Relaxed structures: In2Ga2Se3Te

In In2Ga2Se3Te, every In atom was replaced by Hg or Tl. Each began in the structure of In2Ga2Se3Te, and the atoms and the lattice relaxed within its symmetry.

In2Ga2Se3Te (P3m1), relaxed in PBE+D3(BJ) (VASP):
{"group": "P3m1", "cell": {"a": 3.97, "c": 16.476}, "sites": [["Ga", "1a", 0, 0, 0.4096], ["Ga", "1b", "1/3", "2/3", 0.0939], ["In", "1a", 0, 0, 0.5691], ["In", "1b", "1/3", "2/3", 0.9352], ["Se", "1a", 0, 0, 0.1606], ["Se", "1c", "2/3", "1/3", 0.3432], ["Se", "1c", "2/3", "1/3", 0.6496], ["Te", "1a", 0, 0, 0.8389]]}

Hg2Ga2Se3Te (P3m1), unstable to distortion according to a learned potential, relaxed in PBE+D3(BJ) (VASP):
{"group": "P3m1", "cell": {"a": 3.779, "c": 16.462}, "sites": [["Ga", "1a", 0, 0, 0.4165], ["Ga", "1b", "1/3", "2/3", 0.0874], ["Hg", "1a", 0, 0, 0.5698], ["Hg", "1b", "1/3", "2/3", 0.9338], ["Se", "1a", 0, 0, 0.1587], ["Se", "1c", "2/3", "1/3", 0.3449], ["Se", "1c", "2/3", "1/3", 0.678], ["Te", "1a", 0, 0, 0.8109]]}

Tl2Ga2Se3Te (P3m1), relaxed in PBE+D3(BJ) (VASP):
{"group": "P3m1", "cell": {"a": 4.013, "c": 16.396}, "sites": [["Ga", "1a", 0, 0, 0.4071], ["Ga", "1b", "1/3", "2/3", 0.0962], ["Se", "1a", 0, 0, 0.1611], ["Se", "1c", "2/3", "1/3", 0.3427], ["Se", "1c", "2/3", "1/3", 0.6554], ["Te", "1a", 0, 0, 0.8334], ["Tl", "1a", 0, 0, 0.5687], ["Tl", "1b", "1/3", "2/3", 0.9354]]}

Hg2Ga2Se3Te (P3m1), held on the lattice of In2Ga2Se3Te, relaxed in PBE+D3(BJ) (VASP):
{"group": "P3m1", "cell": {"a": 3.97, "c": 16.478}, "sites": [["Ga", "1a", 0, 0, 0.4205], ["Ga", "1b", "1/3", "2/3", 0.083], ["Hg", "1a", 0, 0, 0.5752], ["Hg", "1b", "1/3", "2/3", 0.928], ["Se", "1a", 0, 0, 0.1503], ["Se", "1c", "2/3", "1/3", 0.353], ["Se", "1c", "2/3", "1/3", 0.6778], ["Te", "1a", 0, 0, 0.8121]]}
